Co2Mg11 (I-43m)

Co2Mg11 was modelled from Co2Zn11 (I-43m) by replacing Zn by Mg.

How was it computed?
We optimised the atoms and lattice with plane-wave PBEsol in VASP, keeping the symmetry. For comparison we relaxed it with the machine-learned potential SevenNet-l3i5.

Computing times, on virtual CPUs of a shared server
Method | k-points | One run
PBEsol (VASP) | 5×5×5 | 3.3 min on 2 CPUs
LAK (VASP) | 5×5×5 | 5.4 min on 4 CPUs
SevenNet-l3i5 | n/a | 1.2 s on 1 CPU
One run is the wall time to compute the 26-atom cell from scratch, at fixed geometry with those k-points, plus any analysis of its bands, orbitals and charges, which differs between methods.

The density of states is a broadened average over interpolated bands, and can be 20% or more from the value at the Fermi level itself. The orbitals' densities at the program's own Fermi level add up to more than the PBEsol density of states. Two such values in three are over 10% too low, and some by half. The properties listed below are for a state with no moment on Co.

Where are the atoms?
data_Co2Mg11
_symmetry_space_group_name_H-M 'I-43m'
_symmetry_Int_Tables_number 217
_cell_length_a 9.954
_cell_length_b 9.954
_cell_length_c 9.954
_cell_angle_alpha 90
_cell_angle_beta 90
_cell_angle_gamma 90
loop_
_atom_site_label
_atom_site_fract_x
_atom_site_fract_y
_atom_site_fract_z
Co1 0.1636 0.1636 0.1636
Mg1 0 0 0.3478
Mg2 0.0993 0.0993 0.9007
Mg3 0.1978 0.1978 0.4388

What does the calculation predict?
Method | Formation energy (eV/atom) | Volume per atom (Å³) | Bulk modulus (GPa) | Density of states within 0.4 eV of E_F (states/eV per atom)
PBEsol | 0.064 | 18.97 | n/a | 0.54
SevenNet-l3i5 | 0.051 | 19.50 | 46 | n/a

It has no band gap in PBEsol, and the states at the Fermi level are mainly Co d.

What is known of its stability?
At 0 K, SevenNet-l3i5 finds no imaginary vibration at the zone centre. In PBEsol it is unstable against its elements.